Relaxed structures: CaZn4Cu

Biaxial strain was applied to CaZn4Cu in the (001) plane. Positive strain is tensile. Indices refer to the conventional cell of the ordered crystal (Cmmm). On the hexagonal axes of the simpler crystal in which Zn and Cu aren't told apart, (001) is of the type {0001}. The atoms and the rest of the lattice relaxed, so that the only stress is the imposed one.

CaZn4Cu (Cmmm), -0.75% biaxial strain in the (001) plane, relaxed in PBEsol (VASP):
{"group": "Cmmm", "cell": {"a": 5.228, "b": 8.908, "c": 4.154}, "sites": [["Ca", "2a", 0, 0, 0], ["Cu", "2c", 0, 0.5, 0.5], ["Zn", "4f", 0.25, 0.25, 0.5], ["Zn", "4i", 0, 0.3412, 0]]}

CaZn4Cu (Cmmm), +0.75% biaxial strain in the (001) plane, relaxed in PBEsol (VASP):
{"group": "Cmmm", "cell": {"a": 5.307, "b": 9.043, "c": 4.123}, "sites": [["Ca", "2a", 0, 0, 0], ["Cu", "2c", 0, 0.5, 0.5], ["Zn", "4f", 0.25, 0.25, 0.5], ["Zn", "4i", 0, 0.3417, 0]]}

CaZn4Cu (Cmmm), +1.5% biaxial strain in the (001) plane, relaxed in PBEsol (VASP):
{"group": "Cmmm", "cell": {"a": 5.346, "b": 9.11, "c": 4.106}, "sites": [["Ca", "2a", 0, 0, 0], ["Cu", "2c", 0, 0.5, 0.5], ["Zn", "4f", 0.25, 0.25, 0.5], ["Zn", "4i", 0, 0.342, 0]]}

CaZn4Cu (Cmmm), +1.5% biaxial strain in the (001) plane, other dimensions held, relaxed in PBEsol (VASP):
{"group": "Cmmm", "cell": {"a": 5.346, "b": 9.11, "c": 4.138}, "sites": [["Ca", "2a", 0, 0, 0], ["Cu", "2c", 0, 0.5, 0.5], ["Zn", "4f", 0.25, 0.25, 0.5], ["Zn", "4i", 0, 0.3421, 0]]}
